AgAlCl3I (P1)

AgAlCl3I was built from AgFeCl3I (P1) by replacing Fe by Al.

Method
We optimised the atoms and lattice with plane-wave r2SCAN in VASP. We then ran mTASK (VASP) on the result. For comparison we relaxed it with the hybrid HSE06 (VASP) and PBEsol (GPAW).

Computing times, on virtual CPUs of a shared Intel Xeon server
Method | k-points | One run
r2SCAN (VASP) | 5×5×5 | not given
r2SCAN (GPAW) | 5×5×5 | 4.7 min on 6 CPUs
PBEsol (GPAW) | 5×5×5 | 2.6 min on 2 CPUs
mTASK (VASP) | 5×5×5 | not given
HSE06 (VASP) | 2×2×2 | not given
DD-RSH-CAM (VASP) | 3×3×3 | not given
One run is the wall time to compute the 6-atom cell from scratch, at fixed geometry with those k-points, plus any analysis of its bands, orbitals and charges, which differs between methods. One run of DD-RSH-CAM (VASP) leaves out the run for its permittivity. Semilocal runs correct the energies, forces and stresses of HSE06 (VASP) for a coarse k-mesh, and a single run's time leaves them out.

Spin-orbit coupling is left out of the properties listed below, though the crystal holds I. The formation energy's elemental references include the I2 molecule. mTASK is a more strongly nonlocal form of the meta-GGA TASK, made for the gaps of low-dimensional materials. The HSE06 k-mesh is coarse, which can put its gap about 0.1 eV off.

Structure
The crystal is triclinic (P1). Its primitive cell in JSON:
{"lattice_angstrom": [[5.832, -0.2328, 0.052], [-0.3039, 6.1039, 0.1208], [-2.7323, -2.5241, 5.3068]], "species": ["Cl", "Cl", "Cl", "Al", "Ag", "I"], "fractional": [[0.4258, 0.3396, 0.2579], [0.6294, 0.1565, 0.7438], [0.8273, 0.9333, 0.2856], [0.7357, 0.2418, 0.4929], [0.9878, 0.9756, 0.9674], [0.1442, 0.5946, 0.7379]]}

Al has 3 Cl at 2.14 to 2.15 and 1 I at 2.55 Å; Ag has 3 Cl at 2.61 to 2.69 and 1 I at 2.74 Å.

Properties
Method | Band gap (eV) | Formation energy (eV/atom) | Volume per atom (Å³) | Harmonic-mean electron mass (m_e)
r2SCAN | 3.83 | −1.258 | 31.88 | 0.437
HSE06 | 4.66 | −1.203 | 35.41 | n/a
PBEsol | 3.21 | −1.085 | 31.04 | 0.408
mTASK | 5.64 | n/a | n/a | n/a

In r2SCAN the gap is indirect; the valence edge is mainly I p and Ag d. The machine-learned potential MACE-MPA-0 has no result, as it relaxes the crystal to another structure.